Relaxed structures from a DFT study of Si on As's site in GaAs (F-43m)

They can include metastable forms and reference structures, such as a clean host or a free molecule. Learned potentials proposed many of the starting structures, and made any amorphous part.

A periodic cell (As26Ga27Si, charge -1), relaxed in r2SCAN:
54
Lattice="-8.502 0 8.502 0 8.502 8.502 -8.502 8.502 0" pbc="T T T"
Ga -5.666 2.841 2.832
Ga -8.51 5.682 2.842
Ga -11.325 8.496 2.838
As -7.07 7.096 4.243
As -4.247 4.262 4.25
As -9.918 9.932 4.251
Ga -8.501 2.834 5.689
Ga -2.832 2.834 5.666
Ga -5.681 5.674 5.663
Ga -14.163 8.496 5.674
Ga -8.506 8.496 5.656
As -7.06 4.247 7.092
As -9.91 7.077 7.09
As -4.243 7.086 7.078
As -12.748 9.931 7.082
As -7.085 9.921 7.079
As -9.915 12.764 7.083
Ga -11.313 2.835 8.501
Ga -8.497 5.648 8.503
Ga -14.159 5.682 8.493
Ga -11.342 8.496 8.496
Ga -5.662 8.503 8.496
Ga -14.202 11.286 8.537
Ga -8.499 11.341 8.502
Ga -11.332 14.175 8.513
Ga -16.944 8.55 8.559
As -9.908 4.247 9.941
As -12.756 7.098 9.932
As -7.082 7.085 9.917
Si -15.585 9.944 9.916
As -9.921 9.922 9.917
As -4.242 9.921 9.92
As -12.757 12.751 9.899
As -7.084 12.769 9.919
As -9.911 15.598 9.905
Ga -11.336 5.676 11.321
Ga -8.501 8.504 11.338
Ga -14.226 8.553 11.276
Ga -16.963 11.286 11.299
Ga -11.353 11.338 11.337
Ga -14.171 14.153 11.333
As -12.762 9.899 12.741
As -15.603 12.75 12.746
As -12.753 15.579 12.749
As -9.92 7.088 12.758
As -7.08 9.923 12.758
As -9.915 12.742 12.754
Ga -11.334 8.524 14.168
Ga -14.166 11.336 14.15
Ga -16.986 14.177 14.171
Ga -11.333 14.163 14.17
As -9.904 9.897 15.6
As -12.75 12.743 15.588
As -15.595 15.599 15.593

A periodic cell (As63Ga64Si, charge -1), relaxed in r2SCAN:
128
Lattice="-11.336 0 11.336 0 11.336 11.336 -11.336 11.336 0" pbc="T T T"
Ga -5.663 2.833 2.834
Ga -8.503 5.673 2.834
Ga -11.338 8.516 2.836
Ga -14.155 11.333 2.836
As -9.906 9.922 4.247
As -12.749 12.766 4.247
As -4.248 4.252 4.252
As -7.084 7.088 4.252
Ga -8.503 2.833 5.673
Ga -11.339 5.668 5.67
Ga -5.67 5.667 5.666
Ga -14.171 8.5 5.669
Ga -8.512 8.505 5.665
Ga -17.002 11.332 5.67
Ga -11.338 11.333 5.653
Ga -14.167 14.16 5.665
As -7.084 4.252 7.088
As -9.919 7.084 7.085
As -4.251 7.085 7.085
As -12.752 9.919 7.083
As -7.085 9.918 7.082
As -15.587 12.753 7.085
As -9.92 12.752 7.079
As -12.754 15.587 7.082
Ga -11.337 2.834 8.518
Ga -14.17 5.666 8.503
Ga -8.512 5.665 8.506
Ga -17.004 8.5 8.502
Ga -11.34 8.499 8.502
Ga -5.67 8.504 8.504
Ga -19.836 11.334 8.518
Ga -14.172 11.332 8.501
Ga -8.504 11.337 8.497
Ga -17.007 14.161 8.505
Ga -11.336 14.169 8.497
Ga -14.168 17.002 8.504
As -9.905 4.245 9.923
As -12.751 7.081 9.921
As -7.085 7.082 9.918
As -15.589 9.919 9.921
As -9.919 9.917 9.918
As -4.249 9.918 9.919
As -18.425 12.766 9.923
As -12.754 12.752 9.918
As -7.085 12.751 9.918
As -15.59 15.588 9.918
As -9.92 15.587 9.918
As -12.754 18.424 9.918
Ga -14.155 2.834 11.336
Ga -17.002 5.669 11.333
Ga -11.336 5.651 11.336
Ga -19.837 8.516 11.335
Ga -14.171 8.499 11.333
Ga -8.503 8.497 11.337
Ga -17.019 11.334 11.335
Ga -11.338 11.334 11.335
Ga -5.664 11.337 11.338
Ga -14.175 14.169 11.337
Ga -8.501 14.17 11.335
Ga -17.007 17.001 11.346
Ga -11.336 17.009 11.337
Ga -14.167 19.841 11.346
Ga -22.624 11.383 11.386
Ga -19.886 14.12 11.384
As -18.425 15.581 12.739
As -12.749 21.258 12.74
As -12.748 4.245 12.767
As -15.587 7.084 12.753
As -9.919 7.077 12.753
As -18.426 9.923 12.767
As -12.754 9.917 12.753
As -7.084 9.917 12.753
Si -21.255 12.751 12.753
As -15.593 12.752 12.752
As -9.919 12.752 12.753
As -4.245 12.752 12.754
As -12.754 15.587 12.753
As -7.084 15.587 12.754
As -15.587 18.42 12.753
As -9.919 18.426 12.753
Ga -19.888 11.383 14.122
Ga -22.624 14.119 14.123
Ga -14.166 5.664 14.161
Ga -17.007 8.505 14.161
Ga -11.335 8.497 14.169
Ga -14.175 11.337 14.168
Ga -8.501 11.334 14.172
Ga -17.02 14.17 14.171
Ga -11.337 14.171 14.171
Ga -19.837 16.987 14.171
Ga -14.172 17.004 14.174
Ga -17.003 19.835 14.174
As -12.753 7.082 15.587
As -15.589 9.918 15.588
As -9.919 9.917 15.588
As -18.426 12.738 15.582
As -12.754 12.752 15.588
As -7.084 12.752 15.589
As -21.269 15.581 15.583
As -15.589 15.583 15.585
As -9.918 15.587 15.588
As -18.423 18.417 15.585
As -12.752 18.422 15.586
As -15.585 21.255 15.586
Ga -14.168 8.504 17.002
Ga -17.008 11.345 17
Ga -11.334 11.337 17.009
Ga -19.837 14.17 16.989
Ga -14.172 14.172 17.006
Ga -22.662 17 17.001
Ga -17.005 17.002 17.004
Ga -19.835 19.835 17.006
As -12.753 9.918 18.424
As -15.587 12.751 18.421
As -9.918 12.752 18.428
As -18.423 15.584 18.419
As -12.751 15.583 18.424
As -21.255 18.42 18.421
As -15.587 18.419 18.421
As -18.423 21.255 18.424
Ga -14.166 11.345 19.842
Ga -17.003 14.172 19.837
Ga -19.835 17.005 19.836
Ga -22.663 19.841 19.842
As -12.748 12.738 21.26
As -15.585 15.584 21.257
As -18.423 18.422 21.257
As -21.269 21.258 21.26

A periodic cell (As26Ga27Si, charge -1), relaxed in HSE06:
54
Lattice="-8.502 0 8.502 0 8.502 8.502 -8.502 8.502 0" pbc="T T T"
Ga -5.666 2.841 2.832
Ga -8.51 5.682 2.842
Ga -11.325 8.496 2.838
As -7.07 7.096 4.243
As -4.247 4.262 4.25
As -9.918 9.932 4.251
Ga -8.501 2.834 5.689
Ga -2.832 2.834 5.666
Ga -5.681 5.674 5.663
Ga -14.163 8.496 5.674
Ga -8.506 8.496 5.656
As -7.06 4.247 7.092
As -9.91 7.077 7.09
As -4.243 7.086 7.078
As -12.748 9.931 7.082
As -7.085 9.921 7.079
As -9.915 12.764 7.083
Ga -11.313 2.835 8.501
Ga -8.497 5.648 8.503
Ga -14.159 5.682 8.493
Ga -11.342 8.496 8.496
Ga -5.662 8.503 8.496
Ga -14.202 11.286 8.537
Ga -8.499 11.341 8.502
Ga -11.332 14.175 8.513
Ga -16.944 8.55 8.559
As -9.908 4.247 9.941
As -12.756 7.098 9.932
As -7.082 7.085 9.917
Si -15.585 9.944 9.916
As -9.921 9.922 9.917
As -4.242 9.921 9.92
As -12.757 12.751 9.899
As -7.084 12.769 9.919
As -9.911 15.598 9.905
Ga -11.336 5.676 11.321
Ga -8.501 8.504 11.338
Ga -14.226 8.553 11.276
Ga -16.963 11.286 11.299
Ga -11.353 11.338 11.337
Ga -14.171 14.153 11.333
As -12.762 9.899 12.741
As -15.603 12.75 12.746
As -12.753 15.579 12.749
As -9.92 7.088 12.758
As -7.08 9.923 12.758
As -9.915 12.742 12.754
Ga -11.334 8.524 14.168
Ga -14.166 11.336 14.15
Ga -16.986 14.177 14.171
Ga -11.333 14.163 14.17
As -9.904 9.897 15.6
As -12.75 12.743 15.588
As -15.595 15.599 15.593

A periodic cell (As26Ga27Si, net moment 1 μB), relaxed in HSE06:
54
Lattice="-8.502 0 8.502 0 8.502 8.502 -8.502 8.502 0" pbc="T T T"
Ga -8.506 5.676 2.833
As -4.251 4.248 4.244
As -7.075 7.082 4.242
As -9.911 9.912 4.239
Ga -8.504 2.834 5.675
Ga -2.833 2.844 5.661
Ga -5.674 5.679 5.659
Ga -8.498 8.499 5.659
As -7.073 4.245 7.08
As -9.916 7.077 7.08
As -4.247 7.081 7.075
As -12.757 9.913 7.086
As -7.082 9.915 7.078
As -9.916 12.747 7.081
Ga -11.322 2.833 8.493
Ga -14.164 5.677 8.492
Ga -8.5 5.665 8.497
Ga -2.832 5.678 8.499
Ga -16.96 8.545 8.539
Ga -11.338 8.5 8.5
Ga -5.664 8.504 8.495
Ga -14.207 11.324 8.535
Ga -8.497 11.337 8.499
As -9.916 4.245 9.923
As -12.755 7.082 9.922
As -7.082 7.08 9.915
Si -15.588 9.912 9.911
As -9.918 9.915 9.915
As -4.247 9.915 9.914
As -12.751 12.746 9.905
As -7.083 12.753 9.914
As -9.916 15.581 9.905
Ga -11.337 5.679 11.324
Ga -14.215 8.549 11.285
Ga -8.501 8.504 11.333
Ga -2.828 8.5 11.327
Ga -16.963 11.324 11.292
Ga -11.345 11.336 11.336
Ga -5.669 11.337 11.328
Ga -14.167 14.167 11.332
As -12.757 9.899 12.742
As -15.594 12.747 12.748
As -9.916 12.743 12.75
As -12.749 15.579 12.75
As -9.92 7.081 12.751
As -7.083 9.915 12.751
Ga -8.496 5.678 14.166
Ga -11.336 8.522 14.163
Ga -5.669 8.499 14.169
Ga -14.163 11.337 14.154
Ga -11.333 14.165 14.166
As -9.912 9.897 15.587
As -12.749 12.743 15.583
As -15.594 15.582 15.584

A periodic cell (As26Ga27Si, charge -1), relaxed in DD-RSH-CAM:
54
Lattice="-8.502 0 8.502 0 8.502 8.502 -8.502 8.502 0" pbc="T T T"
Ga -5.666 2.841 2.832
Ga -8.51 5.682 2.842
Ga -11.325 8.496 2.838
As -7.07 7.096 4.243
As -4.247 4.262 4.25
As -9.918 9.932 4.251
Ga -8.501 2.834 5.689
Ga -2.832 2.834 5.666
Ga -5.681 5.674 5.663
Ga -14.163 8.496 5.674
Ga -8.506 8.496 5.656
As -7.06 4.247 7.092
As -9.91 7.077 7.09
As -4.243 7.086 7.078
As -12.748 9.931 7.082
As -7.085 9.921 7.079
As -9.915 12.764 7.083
Ga -11.313 2.835 8.501
Ga -8.497 5.648 8.503
Ga -14.159 5.682 8.493
Ga -11.342 8.496 8.496
Ga -5.662 8.503 8.496
Ga -14.202 11.286 8.537
Ga -8.499 11.341 8.502
Ga -11.332 14.175 8.513
Ga -16.944 8.55 8.559
As -9.908 4.247 9.941
As -12.756 7.098 9.932
As -7.082 7.085 9.917
Si -15.585 9.944 9.916
As -9.921 9.922 9.917
As -4.242 9.921 9.92
As -12.757 12.751 9.899
As -7.084 12.769 9.919
As -9.911 15.598 9.905
Ga -11.336 5.676 11.321
Ga -8.501 8.504 11.338
Ga -14.226 8.553 11.276
Ga -16.963 11.286 11.299
Ga -11.353 11.338 11.337
Ga -14.171 14.153 11.333
As -12.762 9.899 12.741
As -15.603 12.75 12.746
As -12.753 15.579 12.749
As -9.92 7.088 12.758
As -7.08 9.923 12.758
As -9.915 12.742 12.754
Ga -11.334 8.524 14.168
Ga -14.166 11.336 14.15
Ga -16.986 14.177 14.171
Ga -11.333 14.163 14.17
As -9.904 9.897 15.6
As -12.75 12.743 15.588
As -15.595 15.599 15.593

A periodic cell (As26Ga27Si, net moment 1 μB), relaxed in DD-RSH-CAM:
54
Lattice="-8.502 0 8.502 0 8.502 8.502 -8.502 8.502 0" pbc="T T T"
Ga -8.506 5.676 2.833
As -4.251 4.248 4.244
As -7.076 7.082 4.242
As -9.911 9.913 4.24
Ga -8.504 2.833 5.676
Ga -2.833 2.844 5.661
Ga -5.673 5.679 5.659
Ga -8.498 8.499 5.659
As -7.073 4.246 7.079
As -9.916 7.078 7.081
As -4.247 7.081 7.075
As -12.757 9.913 7.086
As -7.081 9.915 7.078
As -9.916 12.747 7.081
Ga -11.321 2.833 8.493
Ga -14.163 5.677 8.491
Ga -8.5 5.664 8.497
Ga -2.832 5.677 8.498
Ga -16.961 8.543 8.538
Ga -11.338 8.5 8.5
Ga -5.664 8.504 8.495
Ga -14.206 11.325 8.534
Ga -8.497 11.337 8.499
As -9.917 4.246 9.923
As -12.754 7.083 9.922
As -7.082 7.081 9.915
Si -15.589 9.912 9.91
As -9.918 9.916 9.915
As -4.247 9.916 9.914
As -12.75 12.747 9.906
As -7.083 12.754 9.914
As -9.916 15.581 9.905
Ga -11.337 5.679 11.325
Ga -14.215 8.547 11.286
Ga -8.501 8.504 11.333
Ga -2.828 8.499 11.327
Ga -16.965 11.325 11.294
Ga -11.345 11.336 11.336
Ga -5.669 11.337 11.328
Ga -14.166 14.167 11.332
As -12.757 9.898 12.741
As -15.593 12.748 12.749
As -9.916 12.742 12.75
As -12.749 15.579 12.75
As -9.921 7.082 12.751
As -7.083 9.916 12.751
Ga -8.497 5.677 14.166
Ga -11.336 8.522 14.163
Ga -5.669 8.499 14.169
Ga -14.163 11.336 14.154
Ga -11.333 14.165 14.166
As -9.912 9.896 15.587
As -12.749 12.742 15.583
As -15.594 15.581 15.583
